YWAs3 (P21/m)

YWAs3 was built from YWN3 (P21/m) by replacing N by As.

Method
We optimised the atoms and lattice with plane-wave r2SCAN in VASP, keeping the symmetry. For comparison we relaxed it with PBEsol (VASP) and SCAN+rVV10 (VASP).

Computing times, on virtual CPUs of a shared Intel Xeon server
Method | k-points | One run
r2SCAN (VASP) | 5×8×4 | not given
r2SCAN (GPAW) | 5×8×4 | 24 min on 8 CPUs
PBEsol (VASP) | 5×8×4 | not given
MS2 (VASP) | 5×8×4 | not given
SCAN+rVV10 (VASP) | 5×8×4 | not given
One run is the wall time to compute the 10-atom cell from scratch, at fixed geometry with those k-points, plus any analysis of its bands, orbitals and charges, which differs between methods.

SCAN+rVV10 is the meta-GGA SCAN with nonlocal correlation for dispersion forces.

Structure
{"space_group": "P21/m (No. 11)", "abc_angstrom": [7.363, 4.276, 10.06], "angles": [90, 107.88, 90], "sites": [["As", "2e", 0.0643, 0.75, 0.663], ["As", "2e", 0.4176, 0.25, 0.336], ["As", "2e", 0.6228, 0.75, 0.0652], ["Y", "2e", 0.2249, 0.75, 0.4334], ["W", "2e", 0.6135, 0.25, 0.1893]]}

Y has 6 As at 2.90 to 2.96 Å.

Properties
Formation energy (eV/atom): r2SCAN gives −0.291, PBEsol gives −0.104, SCAN+rVV10 gives −0.160
Volume per atom (Å³): r2SCAN gives 30.14, PBEsol gives 29.34, SCAN+rVV10 gives 29.60
Highest TO phonon at Γ (cm⁻¹): PBEsol gives 295

It has no band gap in r2SCAN. The machine-learned potential SevenNet-l3i5 has no result, as it relaxes the crystal to another structure.

Stability
At 0 K, PBEsol finds almost no stiffness against one strain.